Relaxed structures: MoC

The outermost plane of C on both faces of a (11-20) film of MoC was replaced by Si, P or Ge. The film has 10 atoms in its cell. They relaxed, at the in-plane lattice that an earlier step gave it.

A (11-20) film of MoC, about 7 Å thick, relaxed in PBEsol (GPAW):
10
Lattice="2.8055 0 0 0 5.0031 0 0 0 18.7846" pbc="T T F"
Mo 0 2.408 6.592
C 1.403 0.959 6.673
C 1.403 3.334 7.94
Mo 0 4.987 7.955
C 1.403 0.821 9.392
Mo 0 2.488 9.392
C 1.403 3.334 10.844
Mo 0 4.987 10.83
C 1.403 0.959 12.112
Mo 0 2.408 12.193

A (11-20) film of MoC, about 7 Å thick, with Si for the outermost C, relaxed in PBEsol (GPAW):
10
Lattice="2.8055 0 0 0 5.0031 0 0 0 18.5969" pbc="T T F"
Si 1.403 0.535 5.809
Mo 0 2.693 6.383
Mo 0 0.029 7.912
C 1.403 3.372 7.857
C 1.403 0.876 9.298
Mo 0 2.543 9.298
Mo 0 0.029 10.685
C 1.403 3.372 10.74
Mo 0 2.693 12.214
Si 1.403 0.535 12.788

A (11-20) film of MoC, about 7 Å thick, with P for the outermost C, relaxed in PBEsol (GPAW):
10
Lattice="2.8055 0 0 0 5.0031 0 0 0 18.5969" pbc="T T F"
P 1.403 0.681 6.014
Mo 0 2.635 6.417
Mo 0 0.005 7.898
C 1.403 3.339 7.861
C 1.403 0.851 9.298
Mo 0 2.507 9.298
Mo 0 0.005 10.699
C 1.403 3.339 10.735
Mo 0 2.635 12.18
P 1.403 0.681 12.583

A (11-20) film of MoC, about 7 Å thick, with Ge for the outermost C, relaxed in PBEsol (GPAW):
10
Lattice="2.8055 0 0 0 5.0031 0 0 0 18.5969" pbc="T T F"
Ge 1.403 0.454 5.673
Mo 0 2.716 6.396
Mo 0 0.048 7.917
C 1.403 3.392 7.859
C 1.403 0.895 9.298
Mo 0 2.561 9.298
Mo 0 0.048 10.68
C 1.403 3.392 10.738
Mo 0 2.716 12.2
Ge 1.403 0.454 12.924
